Computed properties of Al8As7Sb (I-42m)

Al8As7Sb was built from In8As7Sb (I-42m; itself made from InAs by substitution) by replacing In by Al.

The geometry is from r2SCAN (VASP, 450 eV cutoff) under symmetry constraints. Single-point runs followed with G0W0@r2SCAN (VASP).

Computing times, on virtual CPUs of a shared Intel Xeon server
Method | k-points | One run
r2SCAN (VASP) | 5×5×5 | not given
r2SCAN (GPAW) | 5×5×5 | 27 min on 4 CPUs
r2SCAN+rVV10 (VASP) | 5×5×5 | not given
HSE06 (VASP) | 3×3×3 | not given
revM11 (VASP) | 3×3×3 | not given
G0W0@r2SCAN (VASP) | 3×3×3 | not given
evGW0@r2SCAN (VASP) | 3×3×3 | not given
One run is the wall time to compute the 16-atom cell from scratch, at fixed geometry with those k-points, plus any analysis of its bands, orbitals and charges, which differs between methods.

The G0W0@r2SCAN k-mesh misses a band edge, which was reached by a step of 0.10 eV along the r2SCAN bands. Spin-orbit coupling is left out of the properties listed below, though the crystal holds Sb.

The crystal is tetragonal (I-42m). Its primitive cell in extended XYZ format, in Å:
16
Lattice="0 -5.7411 0 -5.7411 0 0 2.8705 -2.8705 -11.4701" pbc="T T T"
As -2.871 -5.741 -2.927
As 0 -2.871 -2.927
As 0 -5.741 -5.695
As 0 -2.871 -8.543
As -2.871 -2.871 -5.775
As -2.871 -5.741 -8.543
As 0 0 0
Al -4.282 -4.282 -4.332
Al -1.459 -1.459 -4.332
Al -1.412 -4.329 -7.138
Al -1.502 -7.243 -9.951
Al -4.373 -1.368 -1.519
Al 1.412 -7.153 -7.138
Al 1.502 -4.239 -9.951
Al -1.368 -4.373 -1.519
Sb -2.871 -2.871 0

At 0 K, the machine-learned potential MACE-MPA-0 finds no imaginary vibration in a supercell of 64 atoms.

Band gap (eV): r2SCAN gives 1.60, G0W0@r2SCAN gives 2.04
Formation energy (eV/atom): r2SCAN gives −0.571
Volume per atom (Å³): r2SCAN gives 23.63
Harmonic-mean electron mass (m_e): r2SCAN gives 0.320

In r2SCAN the gap is nearly direct; the valence edge is mainly As p; the conduction edge is mainly Al p and As s. The self-consistent evGW0@r2SCAN in the program VASP gives a band gap of 2.02 eV. revM11 typically makes a semiconductor's gap 4.3 eV too wide. The hybrid revM11 in the program VASP disagrees on the band gap, giving 6.10 eV. SOGGA in the program VASP disagrees on the formation energy, giving −0.296 eV/atom.